Y2Al5InN8 (R-3m)

Y2Al5InN8 was built from YSc3N4 (R-3m; itself made from ScN by substitution) by replacing Sc by In, then replacing 83.3% of the In by Al in an ordered pattern. Its cell repeats the parent's along one axis only, so it is a superlattice, whose gap and energy can be far from those of a well-mixed alloy.

We optimised the atoms and lattice with plane-wave PBEsol in VASP, keeping the symmetry. We then ran the hybrid HSE06 (VASP) on the result. For comparison we relaxed it with the machine-learned potential PET-OMAD-S+D3(BJ).

Computing times, on virtual CPUs of a shared server
Method | k-points | One run
PBEsol (VASP) | 4×4×4 | 3.2 min on 1 CPU
HSE06 (VASP) | 2×2×2 | 13 min on 1 CPU
PET-OMAD-S+D3(BJ) | n/a | under 1 s on 1 CPU
One run is the wall time to compute the 16-atom cell from scratch, at fixed geometry with those k-points, plus any analysis of its bands, orbitals and charges, which differs between methods.

The crystal is trigonal (R-3m). Its primitive cell in extended XYZ format, in Å:
16
Lattice="1.5415 2.6699 0 3.0829 0 0 -1.5415 0.89 -20.051" pbc="T T T"
N 1.541 0.89 -1.446
N 1.541 2.67 -11.175
N 0 1.78 -13.441
N 1.541 2.67 -3.658
N 1.541 0.89 -16.393
N 3.083 1.78 -6.61
N 1.541 0.89 -8.876
N 1.541 2.67 -18.605
In 0 0 0
Al 0 1.78 -10.026
Al 1.541 0.89 -12.333
Al 3.083 1.78 -2.544
Al 0 1.78 -17.507
Al 1.541 2.67 -7.718
Y 1.541 0.89 -5.133
Y 1.541 2.67 -14.918

Band gap (eV): PBEsol gives 0.77, HSE06 gives 1.70
Formation energy (eV/atom): PBEsol gives −1.106, PET-OMAD-S+D3(BJ) gives −1.240
Volume per atom (Å³): PBEsol gives 10.32, PET-OMAD-S+D3(BJ) gives 10.05
Bulk modulus (GPa): PET-OMAD-S+D3(BJ) gives 213
Harmonic-mean electron mass (m_e): PBEsol gives 0.425

In PBEsol the gap is indirect; the valence edge is mainly N p; the conduction edge is mainly Y d.

At 0 K, PBEsol finds no imaginary vibration at the zone centre.